Crystal record: Li2CdMn3O8 (R-3m)

The starting structure is that of Li2MgMn3O8 (R-3m), with Mg replaced by Cd.

We optimised the atoms and lattice with plane-wave PBE in our DFT code, keeping the symmetry. We then ran the hybrid HSE03 (our DFT code) and local-orbital PBE+U (SIESTA; U = 3.5 eV on Mn 3d) on the result.

Computing times, on virtual CPUs of a shared Intel Xeon (Granite Rapids) server
Method | k-points | One run
PBE (our DFT code) | 5×5×5 | 79 s on 1 CPU
PBE+U (SIESTA) | 5×5×5 | not given
r2SCAN (our DFT code) | 5×5×5 | 1.9 min on 2 CPUs
HSE03 (our DFT code) | 3×3×3 | 2.7 min on 2 CPUs
One run is the wall time to compute the 14-atom cell from scratch, at fixed geometry with those k-points, plus any analysis of its bands, orbitals and charges, which differs between methods.

The HSE03 k-mesh misses a band edge, which was reached by a step of 0.11 eV along the PBE bands. The formation energy's elemental references include antiferromagnetic fcc Mn. Bulk Li2CdMn3O8 was computed with parallel spins. At its relaxed geometry under PBE, the lower of two antiparallel starts ends within 15 meV per magnetic atom, so the true order is left open.

Property | PBE | HSE03 | PBE+U
Band gap (eV) | 0.93 | 2.69 | 1.21
Formation energy (eV/atom) | −1.736 | n/a | n/a
Spin moment per atom (μB) | 0.64 | 0.64 | 0.64
Volume per atom (Å³) | 11.47 | n/a | n/a

In PBE the valence edge is mainly O p and Mn d; the conduction edge is mainly Mn d.

At 0 K, PBE finds no imaginary vibration at the zone centre.

The crystal is trigonal (R-3m). Its primitive cell in POSCAR format:
Li2CdMn3O8
1.0
4.8047 -3.1944 2.8974
0.934 -6.3885 0
4.8047 -3.1944 -2.8974
Li O Mn Cd
2 8 3 1
Direct
0.0903 0.0903 0.0903
0.9097 0.9097 0.9097
0.2727 0.2727 0.2727
0.2422 0.7023 0.2422
0.2422 0.2422 0.7023
0.7023 0.2422 0.2422
0.2977 0.7578 0.7578
0.7578 0.7578 0.2977
0.7578 0.2977 0.7578
0.7273 0.7273 0.7273
0 0.5 0.5
0.5 0.5 0
0.5 0 0.5
0.5 0.5 0.5